Relaxed structures: WMoN2

Biaxial strain was applied to WMoN2 in the (010) plane. Positive strain is tensile. Indices refer to the conventional cell of the ordered crystal (Pmm2). On the hexagonal axes of the simpler crystal in which Mo and W aren't told apart, (010) is of the type {0001}. The atoms and the rest of the lattice relaxed, so that the only stress is the imposed one.

WMoN2 (Pmm2), -2% biaxial strain in the (010) plane, relaxed in PBE (VASP):
{"group": "Pmm2", "cell": {"a": 2.814, "b": 2.919, "c": 4.88}, "sites": [["Mo", "1d", 0.5, 0.5, 0.4947], ["N", "1a", 0, 0, 0.3298], ["N", "1c", 0.5, 0, 0.837], ["W", "1b", 0, 0.5, 0.0052]]}

WMoN2 (Pmm2), -1% biaxial strain in the (010) plane, relaxed in PBE (VASP):
{"group": "Pmm2", "cell": {"a": 2.843, "b": 2.899, "c": 4.93}, "sites": [["Mo", "1d", 0.5, 0.5, 0.4944], ["N", "1a", 0, 0, 0.3296], ["N", "1c", 0.5, 0, 0.8373], ["W", "1b", 0, 0.5, 0.0054]]}

WMoN2 (Pmm2), +1% biaxial strain in the (010) plane, relaxed in PBE (VASP):
{"group": "Pmm2", "cell": {"a": 2.863, "b": 2.9, "c": 5.03}, "sites": [["Mo", "1d", 0.5, 0.5, 0.5061], ["N", "1a", 0, 0, 0.6709], ["N", "1b", 0, 0.5, 0.1618], ["W", "1c", 0.5, 0, 0.9945]]}

WMoN2 (Pmm2), +2% biaxial strain in the (010) plane, relaxed in PBE (VASP):
{"group": "Pmm2", "cell": {"a": 2.844, "b": 2.929, "c": 5.08}, "sites": [["Mo", "1d", 0.5, 0.5, 0.5062], ["N", "1a", 0, 0, 0.6713], ["N", "1b", 0, 0.5, 0.1613], ["W", "1c", 0.5, 0, 0.9945]]}

WMoN2 (Pmm2), +2% biaxial strain in the (010) plane, other dimensions held, relaxed in PBE (VASP):
{"group": "Pmm2", "cell": {"a": 2.881, "b": 2.929, "c": 5.08}, "sites": [["Mo", "1d", 0.5, 0.5, 0.5075], ["N", "1a", 0, 0, 0.6714], ["N", "1b", 0, 0.5, 0.161], ["W", "1c", 0.5, 0, 0.9934]]}
